Crystal record: NbCoAl2 (P4/mmm)

NbCoAl2 was built from TiCoAl2 (Pmm2; itself made from Al by substitution) by replacing Ti by Nb.

VASP relaxed the cell in PBEsol, with PBE PAW potentials (Al, Co, Nb_sv), a 500 eV cutoff, Gaussian smearing of 0.1 eV. A copy was also relaxed with the machine-learned potential PET-OMat-S.

Computing times, on virtual CPUs of a shared server
Method | k-points | One run
PBEsol (VASP) | 11×11×11 | 4.2 min on 2 CPUs
PET-OMat-S | n/a | under 1 s on 1 CPU
One run is the wall time to compute the 4-atom cell from scratch, at fixed geometry with those k-points, plus any analysis of its bands, orbitals and charges, which differs between methods.

The density of states is a broadened average over interpolated bands, and can be 20% or more from the value at the Fermi level itself. In a related crystal, the spin moment per atom still moved on a denser k-mesh. The Fermi velocity is from interpolated bands, which at times puts it 10 to 20% too low. Bulk NbCoAl2 was computed with parallel spins. At its relaxed geometry under PBEsol, the lower of two antiparallel starts ends within 15 meV per magnetic atom, so the true order is left open.

data_NbCoAl2
_symmetry_space_group_name_H-M 'P4/mmm'
_symmetry_Int_Tables_number 123
_cell_length_a 3.84
_cell_length_b 3.84
_cell_length_c 3.825
_cell_angle_alpha 90
_cell_angle_beta 90
_cell_angle_gamma 90
loop_
_atom_site_label
_atom_site_fract_x
_atom_site_fract_y
_atom_site_fract_z
Al1 0 0.5 0.5
Nb1 0.5 0.5 0
Co1 0 0 0

At 0 K, PET-OMat-S finds no imaginary vibration in a supercell of 32 atoms.

Property | PBEsol | PET-OMat-S
Formation energy (eV/atom) | −0.311 | −0.308
Spin moment per atom (μB) | 0.11 | n/a
Volume per atom (Å³) | 14.10 | 14.59
Bulk modulus (GPa) | n/a | 156
Density of states at E_F (states/eV per atom) | 0.78 | n/a
Mean Fermi velocity (10⁵ m/s) | 3.5 | n/a

It has no band gap in PBEsol, and the states at the Fermi level are mainly Co d and Nb d.